Relaxed structures: Zr3CN

One point defect at a time was put into Zr3CN: C interstitial; O interstitial. The perfect cell has 30 atoms. Its lattice was held, and the atoms relaxed.

A neutral C interstitial in Zr3CN (R-3), 30-atom cell, relaxed in PBEsol (Quantum ESPRESSO):
{"group": "P-3", "cell": {"a": 5.652, "c": 15.796}, "sites": [["C", "1a", 0, 0, 0], ["C", "2c", 0, 0, 0.1684], ["C", "2d", "1/3", "2/3", 0.1755], ["C", "2d", "1/3", "2/3", 0.4929], ["N", "2c", 0, 0, 0.3418], ["N", "2d", "1/3", "2/3", 0.6706], ["N", "2d", "1/3", "2/3", 0.9954], ["Zr", "6g", 0.0013, 0.6766, 0.749], ["Zr", "6g", 0.0077, 0.6708, 0.0819], ["Zr", "6g", 0.0112, 0.3403, 0.5827]]}

A neutral O interstitial in Zr3CN (R-3), 30-atom cell, relaxed in PBEsol (Quantum ESPRESSO):
{"group": "P-3", "cell": {"a": 5.652, "c": 15.796}, "sites": [["C", "2c", 0, 0, 0.3415], ["C", "2d", "1/3", "2/3", 0.673], ["C", "2d", "1/3", "2/3", 0.9923], ["N", "2c", 0, 0, 0.1667], ["N", "2d", "1/3", "2/3", 0.1712], ["N", "2d", "1/3", "2/3", 0.4951], ["O", "1a", 0, 0, 0], ["Zr", "6g", 0.0047, 0.679, 0.2515], ["Zr", "6g", 0.0076, 0.6629, 0.5831], ["Zr", "6g", 0.0149, 0.3375, 0.083]]}
